Computed properties of V5Ge (P-62m)

This crystal was derived from Ti5Ge (P-62m) by replacing Ti by V.

Method
We optimised the atoms and lattice with plane-wave r2SCAN in our DFT code, keeping the symmetry. We then ran the hybrid HSE06 (our DFT code) and RPA@r2SCAN (VASP) on the result. For comparison we relaxed it with PBEsol (our DFT code).

Computing times, on virtual CPUs of a shared AMD EPYC server
Method | k-points | One run
r2SCAN (our DFT code) | 9×9×8 | 37 s on 1 CPU
r2SCAN (GPAW) | 9×9×8 | not given
PBEsol (our DFT code) | 9×9×8 | 30 s on 1 CPU
OFR2 (VASP) | 9×9×8 | not given
r2SCAN+rVV10 (our DFT code) | 9×9×8 | 27 s on 1 CPU
HISS (our DFT code) | 7×7×7 | 72 s on 4 CPUs
HSE06 (our DFT code) | 7×7×7 | 57 s on 4 CPUs
RPA@r2SCAN (VASP) | n/a | not given
PBEsol+DMFT (w2dynamics) | 12×14×14 | not given
One run is the wall time to compute the 6-atom cell from scratch, at fixed geometry with those k-points, plus any analysis of its bands, orbitals and charges, which differs between methods. The RPA's time for a cell covers about twenty starts of its program, on the primitive cell and several k-meshes, which count as one run. DMFT's k-points and times are for primitive cells, which can have fewer atoms, and one run covers its bands and all the iterations of its loop.

A machine-learned potential finds that this structure, once disturbed, distorts and gains at least 136 meV per atom. The RPA's numerical error is about 5 meV per atom in a crystal with a clear gap and 15 in one without, or at times three times that, so it doesn't resolve smaller differences. HSE06 tends to make a metal's bands too wide and its moments too large, so a GGA is often nearer to measurement. The density of states is a broadened average over interpolated bands, and can be 20% or more from the value at the Fermi level itself.

Structure
{"space_group": "P-62m (No. 189)", "abc_angstrom": [4.575, 4.575, 4.483], "angles": [90, 90, 120], "sites": [["V", "2c", 0.3333, 0.6667, 0], ["V", "3g", 0, 0.332, 0.5], ["Ge", "1a", 0, 0, 0]]}

Properties
Property | Method and value
Formation energy (eV/atom) | r2SCAN gives 0.002, PBEsol gives −0.013, RPA@r2SCAN gives −0.029
Volume per atom (Å³) | r2SCAN gives 13.54, PBEsol gives 13.28
Density of states at E_F (states/eV per atom) | r2SCAN gives 1.06, HSE06 gives 0.71, PBEsol gives 1.14
Highest phonon at Γ (cm⁻¹) | PBEsol gives 318

It has no band gap in r2SCAN, and the states at the Fermi level are mainly V d. It has none in HISS or HSE06 either. The machine-learned potential MACE-MPA-0 disagrees on the highest TO phonon at Γ, giving 195 cm⁻¹. Dynamical mean-field theory (PBEsol+DMFT in w2dynamics; U = 4.9 eV and J = 0.64 eV on V d) describes the paramagnet at 600 K. Such results depend on U and J. The paramagnet is a Fermi liquid. It has a mass enhancement of 1.4 and no large unscreened d moment.

Stability
At 0 K, PBEsol finds it unstable, with imaginary vibration at the zone centre (down to 75i cm⁻¹).